Ni3AlZn2Ga (C2/m)

Ni3AlZn2Ga was derived from Ni3Zn3Ga (R-3m) by replacing 33.3% of the Zn by Al in an ordered pattern.

We optimised the atoms and lattice with plane-wave r2SCAN in VASP, keeping the symmetry. For comparison we relaxed it with the machine-learned potential MACE-MPA-0.

Computing times, on virtual CPUs of a shared Intel Xeon server
Method | k-points | One run
r2SCAN (VASP) | 9×9×9 | not given
r2SCAN (GPAW) | 9×9×9 | 6.4 min on 8 CPUs
SCAN (VASP) | 9×9×9 | not given
MACE-MPA-0 | n/a | under 1 s on 1 CPU
One run is the wall time to compute the 7-atom cell from scratch, at fixed geometry with those k-points, plus any analysis of its bands, orbitals and charges, which differs between methods.

The properties listed below are for a state with no moment on Ni. The density of states is a broadened average over interpolated bands, and can be 20% or more from the value at the Fermi level itself.

Property | r2SCAN | MACE-MPA-0
Formation energy (eV/atom) | −0.331 | −0.336
Volume per atom (Å³) | 13.00 | 13.50
Bulk modulus (GPa) | n/a | 126
Density of states within 0.4 eV of E_F (states/eV per atom) | 0.46 | n/a

It has no band gap in r2SCAN, and the states at the Fermi level are mainly Ni d.

At 0 K, MACE-MPA-0 finds no imaginary vibration in a supercell of 56 atoms. Its r2SCAN energy of mixing from Ni3Zn3Ga and Ni3Al3Ga in the R-3m structure is +9 meV/atom.

The crystal is monoclinic, C2/m (No. 12), with a = 5.650 Å, b = 7.993 Å, c = 4.913 Å, β = 124.9°. Its sites are Ni 2c (0, 0, 1/2), 4e (1/4, 1/4, 0); Al 2b (0, 1/2, 0); Zn 4f (1/4, 1/4, 1/2); Ga 2a (0, 0, 0).